Relaxed structures: Mg19AlPd8Cu4

A second Al atom was put on Mg sites at different distances from the first, in Al-doped Mg5Pd2Cu. All runs used one cell of 32 atoms, in which the atoms and the lattice relaxed.

Mg19AlPd8Cu4 (Cm), relaxed in r2SCAN:
{"group": "Cm", "cell": {"a": 11.196, "b": 8.816, "c": 10.861, "beta": 91.14}, "sites": [["Al", "2a", 0.1635, 0.5, 0.3931], ["Cu", "4b", 0.0019, 0.248, 0.0001], ["Cu", "4b", 0.2396, 0.2613, 0.497], ["Mg", "2a", 0.0883, 0, 0.8921], ["Mg", "2a", 0.0896, 0.5, 0.8925], ["Mg", "2a", 0.1573, 0, 0.3926], ["Mg", "2a", 0.3353, 0, 0.6015], ["Mg", "2a", 0.3367, 0.5, 0.6109], ["Mg", "2a", 0.4153, 0, 0.1044], ["Mg", "2a", 0.4166, 0.5, 0.1105], ["Mg", "4b", 0.0574, 0.2522, 0.2348], ["Mg", "4b", 0.1942, 0.249, 0.7316], ["Mg", "4b", 0.2515, 0.2511, 0.0009], ["Mg", "4b", 0.3063, 0.2435, 0.27], ["Mg", "4b", 0.4448, 0.2479, 0.7675], ["Mg", "4b", 0.4955, 0.2521, 0.4993], ["Pd", "2a", 0.0816, 0, 0.6355], ["Pd", "2a", 0.085, 0.5, 0.6237], ["Pd", "2a", 0.1703, 0, 0.1375], ["Pd", "2a", 0.1754, 0.5, 0.1509], ["Pd", "2a", 0.3316, 0, 0.8616], ["Pd", "2a", 0.3341, 0.5, 0.8651], ["Pd", "2a", 0.4015, 0.5, 0.3665], ["Pd", "2a", 0.4354, 0, 0.3594]]}

Mg19AlPd8Cu4 (Cm), relaxed in PBEsol:
{"group": "Cm", "cell": {"a": 11.172, "b": 8.77, "c": 10.837, "beta": 91.14}, "sites": [["Al", "2a", 0.1639, 0.5, 0.3926], ["Cu", "4b", 0.0014, 0.2477, 0.9995], ["Cu", "4b", 0.2385, 0.2614, 0.4978], ["Mg", "2a", 0.0885, 0, 0.8916], ["Mg", "2a", 0.0898, 0.5, 0.8925], ["Mg", "2a", 0.1568, 0, 0.3923], ["Mg", "2a", 0.3353, 0, 0.6012], ["Mg", "2a", 0.3371, 0.5, 0.6118], ["Mg", "2a", 0.4158, 0, 0.1046], ["Mg", "2a", 0.4166, 0.5, 0.1109], ["Mg", "4b", 0.0564, 0.2517, 0.2344], ["Mg", "4b", 0.1956, 0.2494, 0.7324], ["Mg", "4b", 0.2514, 0.2511, 0.0014], ["Mg", "4b", 0.3054, 0.242, 0.2703], ["Mg", "4b", 0.4461, 0.2476, 0.7668], ["Mg", "4b", 0.4946, 0.2529, 0.4989], ["Pd", "2a", 0.0826, 0, 0.6347], ["Pd", "2a", 0.0852, 0.5, 0.622], ["Pd", "2a", 0.1702, 0, 0.1367], ["Pd", "2a", 0.1757, 0.5, 0.1509], ["Pd", "2a", 0.332, 0, 0.8624], ["Pd", "2a", 0.3349, 0.5, 0.8664], ["Pd", "2a", 0.4001, 0.5, 0.3667], ["Pd", "2a", 0.4366, 0, 0.3599]]}

Mg9AlPd4Cu2 (P1), close pair, relaxed in r2SCAN:
32
Lattice="-5.5917 -0.0164 -4.376 5.5933 0.0099 -4.3782 -0.0255 -10.8555 -0.0082" pbc="T T T"
Cu 0.024 -5.448 -8.657
Mg 0.013 -0.01 -8.741
Pd 0.968 -1.659 -6.666
Mg 1.795 -9.688 -6.565
Pd -0.943 -9.381 -6.588
Pd 1.798 -6.768 -6.562
Al 0.893 -4.266 -6.59
Mg -1.028 -6.621 -6.549
Pd -1.818 -3.942 -6.536
Mg -1.78 -1.191 -6.548
Cu 0.111 -5.413 -4.472
Cu 2.858 -10.812 -4.373
Mg -2.214 -8.411 -4.367
Mg 3.376 -8.269 -4.402
Mg -5.006 -7.97 -4.392
Mg 0.572 -7.97 -4.379
Mg -2.819 -5.433 -4.392
Mg 2.812 -5.368 -4.378
Mg 4.989 -2.916 -4.422
Al -3.398 -2.576 -4.386
Mg 2.159 -2.485 -4.38
Cu -2.867 -0.143 -4.386
Mg 0.048 -0.029 -4.381
Mg -0.636 -2.936 -4.332
Mg 1.807 -9.691 -2.202
Pd -0.917 -9.353 -2.175
Pd 1.834 -6.894 -2.216
Mg -1.004 -6.522 -2.211
Mg 0.976 -4.262 -2.168
Pd -2.171 -3.844 -2.24
Mg -1.782 -1.142 -2.205
Pd 0.994 -1.528 -2.086

Mg9AlPd4Cu2 (P1), close pair, relaxed in PBEsol:
32
Lattice="-5.5788 -0.019 -4.3518 5.5823 0.0116 -4.3563 -0.0298 -10.8352 -0.0092" pbc="T T T"
Mg 0.011 -0.012 -8.693
Cu 0.042 -5.446 -8.61
Pd -0.956 -9.373 -6.555
Al 0.882 -4.257 -6.551
Pd 0.972 -1.661 -6.637
Mg 1.783 -9.671 -6.532
Pd 1.791 -6.742 -6.525
Mg -1.03 -6.618 -6.514
Pd -1.8 -3.937 -6.498
Mg -1.769 -1.193 -6.514
Mg 3.348 -8.24 -4.384
Mg -5.013 -7.966 -4.367
Mg 0.55 -7.97 -4.358
Mg -2.803 -5.426 -4.374
Cu 0.129 -5.419 -4.446
Mg 2.82 -5.349 -4.351
Mg 4.986 -2.915 -4.413
Al -3.376 -2.571 -4.371
Mg 2.168 -2.469 -4.351
Cu -2.864 -0.14 -4.366
Mg 0.046 -0.037 -4.36
Cu 2.854 -10.776 -4.349
Mg -2.228 -8.394 -4.342
Mg -0.62 -2.938 -4.294
Mg 1.794 -9.671 -2.191
Pd -0.926 -9.341 -2.162
Pd 1.82 -6.874 -2.21
Mg -1.004 -6.505 -2.199
Mg 0.982 -4.255 -2.159
Pd -2.187 -3.832 -2.23
Mg -1.78 -1.136 -2.191
Pd 0.99 -1.519 -2.075

Mg9AlPd4Cu2 (Cm), middle pair, relaxed in r2SCAN:
{"group": "Cm", "cell": {"a": 11.182, "b": 8.771, "c": 10.835, "beta": 90.01}, "sites": [["Al", "2a", 0.1654, 0.5, 0.3915], ["Al", "2a", 0.4165, 0, 0.1051], ["Cu", "4b", 0.2401, 0.2621, 0.4973], ["Cu", "4b", 0.4932, 0.2397, 0.0023], ["Mg", "2a", 0.0875, 0, 0.8981], ["Mg", "2a", 0.0902, 0.5, 0.8898], ["Mg", "2a", 0.1594, 0, 0.3953], ["Mg", "2a", 0.3361, 0, 0.6029], ["Mg", "2a", 0.3371, 0.5, 0.6103], ["Mg", "2a", 0.4126, 0.5, 0.1086], ["Mg", "4b", 0.0572, 0.2452, 0.2325], ["Mg", "4b", 0.1958, 0.2478, 0.7328], ["Mg", "4b", 0.2485, 0.2525, 0.0018], ["Mg", "4b", 0.3068, 0.2447, 0.2676], ["Mg", "4b", 0.446, 0.2487, 0.7672], ["Mg", "4b", 0.4955, 0.2502, 0.4978], ["Pd", "2a", 0.081, 0, 0.6378], ["Pd", "2a", 0.085, 0.5, 0.6235], ["Pd", "2a", 0.1609, 0.5, 0.1467], ["Pd", "2a", 0.1867, 0, 0.1413], ["Pd", "2a", 0.3352, 0.5, 0.8649], ["Pd", "2a", 0.3362, 0, 0.8749], ["Pd", "2a", 0.4048, 0.5, 0.3645], ["Pd", "2a", 0.4392, 0, 0.346]]}

Mg9AlPd4Cu2 (Cm), middle pair, relaxed in PBEsol:
{"group": "Cm", "cell": {"a": 11.16, "b": 8.732, "c": 10.806, "beta": 90.28}, "sites": [["Al", "2a", 0.1665, 0, 0.6095], ["Al", "2a", 0.4172, 0.5, 0.8944], ["Cu", "4b", 0.2392, 0.2375, 0.5014], ["Cu", "4b", 0.4914, 0.2601, 0.9988], ["Mg", "2a", 0.0875, 0.5, 0.1015], ["Mg", "2a", 0.0904, 0, 0.1112], ["Mg", "2a", 0.1604, 0.5, 0.6046], ["Mg", "2a", 0.3363, 0.5, 0.3973], ["Mg", "2a", 0.3373, 0, 0.3886], ["Mg", "2a", 0.4111, 0, 0.891], ["Mg", "4b", 0.0566, 0.2577, 0.7686], ["Mg", "4b", 0.197, 0.2526, 0.2661], ["Mg", "4b", 0.2471, 0.2464, 0.9977], ["Mg", "4b", 0.3064, 0.2559, 0.7318], ["Mg", "4b", 0.4471, 0.2517, 0.2337], ["Mg", "4b", 0.4951, 0.2494, 0.5028], ["Pd", "2a", 0.0813, 0.5, 0.3631], ["Pd", "2a", 0.0855, 0, 0.3783], ["Pd", "2a", 0.1586, 0, 0.8532], ["Pd", "2a", 0.1884, 0.5, 0.8593], ["Pd", "2a", 0.3361, 0, 0.1339], ["Pd", "2a", 0.3366, 0.5, 0.1231], ["Pd", "2a", 0.4053, 0, 0.6346], ["Pd", "2a", 0.4414, 0.5, 0.6546]]}

Mg9AlPd4Cu2 (P1), far pair, relaxed in r2SCAN:
32
Lattice="-5.6314 -0.0042 -4.3921 5.6215 0.0004 -4.3794 -0.0034 -10.7842 -0.0047" pbc="T T T"
Cu 0.112 -5.354 -8.663
Pd -0.895 -9.43 -6.715
Pd 0.782 -1.517 -6.701
Mg -0.951 -6.634 -6.572
Al 0.94 -4.2 -6.565
Pd -1.743 -3.995 -6.556
Mg 1.821 -9.604 -6.544
Pd 1.869 -6.707 -6.548
Mg -1.924 -1.216 -6.544
Cu 0.115 -5.361 -4.488
Cu 3.059 -10.709 -4.38
Mg -2.132 -8.439 -4.374
Mg 3.441 -8.172 -4.409
Mg -4.951 -7.944 -4.402
Mg 0.634 -7.891 -4.363
Mg -2.756 -5.47 -4.404
Mg 2.849 -5.306 -4.362
Mg 4.933 -2.855 -4.423
Mg -3.487 -2.65 -4.379
Mg 2.096 -2.395 -4.425
Cu -3.143 -0.094 -4.4
Mg -0.012 -0.011 -4.395
Al 5.597 -0.007 -4.381
Mg -0.658 -2.913 -4.339
Mg 1.854 -9.607 -2.235
Pd 1.916 -6.822 -2.211
Mg -0.938 -6.507 -2.199
Mg 1.003 -4.203 -2.205
Pd -2.107 -3.895 -2.209
Mg -1.889 -1.138 -2.244
Pd -0.853 -9.369 -2.078
Pd 0.829 -1.407 -2.082

Mg9AlPd4Cu2 (P1), far pair, relaxed in PBEsol:
32
Lattice="-5.6273 0.0025 -4.3705 5.6175 -0.0072 -4.358 0.0103 -10.7523 -0.0058" pbc="T T T"
Cu 0.132 -5.344 -8.617
Pd -0.872 -9.416 -6.687
Pd 0.774 -1.504 -6.677
Mg 1.843 -9.573 -6.507
Pd 1.867 -6.666 -6.509
Mg -0.946 -6.627 -6.539
Al 0.938 -4.175 -6.53
Pd -1.725 -3.991 -6.515
Mg -1.929 -1.219 -6.507
Cu 0.13 -5.352 -4.467
Cu 3.09 -10.667 -4.36
Mg -2.122 -8.428 -4.354
Mg 3.442 -8.137 -4.391
Mg -4.938 -7.915 -4.38
Mg -2.74 -5.459 -4.387
Mg 4.931 -2.861 -4.412
Mg -3.477 -2.649 -4.364
Mg 2.1 -2.372 -4.404
Cu -3.159 -0.101 -4.38
Mg -0.011 -0.014 -4.375
Al 5.592 -0.02 -4.362
Mg 0.635 -7.875 -4.343
Mg 2.861 -5.285 -4.332
Mg -0.649 -2.905 -4.302
Mg 1.878 -9.576 -2.232
Pd 1.914 -6.793 -2.207
Mg -0.931 -6.485 -2.188
Mg 1.01 -4.188 -2.196
Pd -2.116 -3.89 -2.2
Mg -1.9 -1.135 -2.24
Pd -0.829 -9.349 -2.065
Pd 0.821 -1.394 -2.07
